Relaxed structures: Ti3CrN4

In Ti3CrN4, one N atom in 16 (next to 6 Ti) was replaced by B, C or Cl. All runs used one cell of 32 atoms, in which the atoms and the lattice relaxed.

B substituting for N (next to 6 Ti) in Ti3CrN4 (P4/mmm), 1 in 16, spin-polarized, relaxed in r2SCAN (VASP):
{"group": "I4/mmm", "cell": {"a": 5.997, "c": 16.919}, "sites": [["B", "2b", 0, 0, 0.5], ["Cr", "8f", 0.25, 0.25, 0.25], ["N", "2a", 0, 0, 0], ["N", "4c", 0, 0.5, 0], ["N", "4d", 0, 0.5, 0.25], ["N", "4e", 0, 0, 0.2484], ["N", "16m", 0.249, 0.249, 0.1272], ["Ti", "4e", 0, 0, 0.126], ["Ti", "4e", 0, 0, 0.3735], ["Ti", "8g", 0, 0.5, 0.1266], ["Ti", "8h", 0.2499, 0.2499, 0.5]]}

B substituting for N (next to 6 Ti) in Ti3CrN4 (P4/mmm), 1 in 16, spin-polarized, relaxed in PBEsol (Quantum ESPRESSO):
{"group": "I4/mmm", "cell": {"a": 5.941, "c": 16.694}, "sites": [["B", "2b", 0, 0, 0.5], ["Cr", "8f", 0.25, 0.25, 0.25], ["N", "2a", 0, 0, 0], ["N", "4c", 0, 0.5, 0], ["N", "4d", 0, 0.5, 0.25], ["N", "4e", 0, 0, 0.2485], ["N", "16m", 0.2494, 0.2494, 0.1271], ["Ti", "4e", 0, 0, 0.1283], ["Ti", "4e", 0, 0, 0.371], ["Ti", "8g", 0, 0.5, 0.1298], ["Ti", "8h", 0.2484, 0.2484, 0]]}

C substituting for N (next to 6 Ti) in Ti3CrN4 (P4/mmm), 1 in 16, spin-polarized, relaxed in r2SCAN (VASP):
{"group": "I4/mmm", "cell": {"a": 5.984, "c": 16.877}, "sites": [["C", "2b", 0, 0, 0.5], ["Cr", "8f", 0.25, 0.25, 0.25], ["N", "2a", 0, 0, 0], ["N", "4c", 0, 0.5, 0], ["N", "4d", 0, 0.5, 0.25], ["N", "4e", 0, 0, 0.2492], ["N", "16m", 0.2492, 0.2492, 0.1269], ["Ti", "4e", 0, 0, 0.1257], ["Ti", "4e", 0, 0, 0.3758], ["Ti", "8g", 0, 0.5, 0.1275], ["Ti", "8h", 0.2471, 0.2471, 0.5]]}

C substituting for N (next to 6 Ti) in Ti3CrN4 (P4/mmm), 1 in 16, spin-polarized, relaxed in PBEsol (Quantum ESPRESSO):
{"group": "I4/mmm", "cell": {"a": 5.927, "c": 16.657}, "sites": [["C", "2b", 0, 0, 0.5], ["Cr", "8f", 0.25, 0.25, 0.25], ["N", "2a", 0, 0, 0], ["N", "4c", 0, 0.5, 0], ["N", "4d", 0, 0.5, 0.25], ["N", "4e", 0, 0, 0.2494], ["N", "16m", 0.2495, 0.2495, 0.1269], ["Ti", "4e", 0, 0, 0.1279], ["Ti", "4e", 0, 0, 0.3729], ["Ti", "8g", 0, 0.5, 0.1295], ["Ti", "8h", 0.2484, 0.2484, 0.5]]}

Cl substituting for N (next to 6 Ti) in Ti3CrN4 (P4/mmm), 1 in 16, spin-polarized, relaxed in r2SCAN (VASP):
{"group": "I4/mmm", "cell": {"a": 6.065, "c": 17.066}, "sites": [["Cl", "2b", 0, 0, 0.5], ["Cr", "8f", 0.25, 0.25, 0.25], ["N", "2a", 0, 0, 0], ["N", "4c", 0, 0.5, 0], ["N", "4d", 0, 0.5, 0.25], ["N", "4e", 0, 0, 0.2452], ["N", "16m", 0.2469, 0.2469, 0.3734], ["Ti", "4e", 0, 0, 0.1275], ["Ti", "4e", 0, 0, 0.3564], ["Ti", "8g", 0, 0.5, 0.1259], ["Ti", "8h", 0.2248, 0.2248, 0]]}

Cl substituting for N (next to 6 Ti) in Ti3CrN4 (P4/mmm), 1 in 16, spin-polarized, relaxed in PBEsol (Quantum ESPRESSO):
{"group": "I4/mmm", "cell": {"a": 5.997, "c": 16.877}, "sites": [["Cl", "2b", 0, 0, 0.5], ["Cr", "8f", 0.25, 0.25, 0.25], ["N", "2a", 0, 0, 0], ["N", "4c", 0, 0.5, 0], ["N", "4d", 0, 0.5, 0.25], ["N", "4e", 0, 0, 0.2441], ["N", "16m", 0.247, 0.247, 0.3733], ["Ti", "4e", 0, 0, 0.1267], ["Ti", "4e", 0, 0, 0.356], ["Ti", "8g", 0, 0.5, 0.1295], ["Ti", "8h", 0.2259, 0.2259, 0]]}
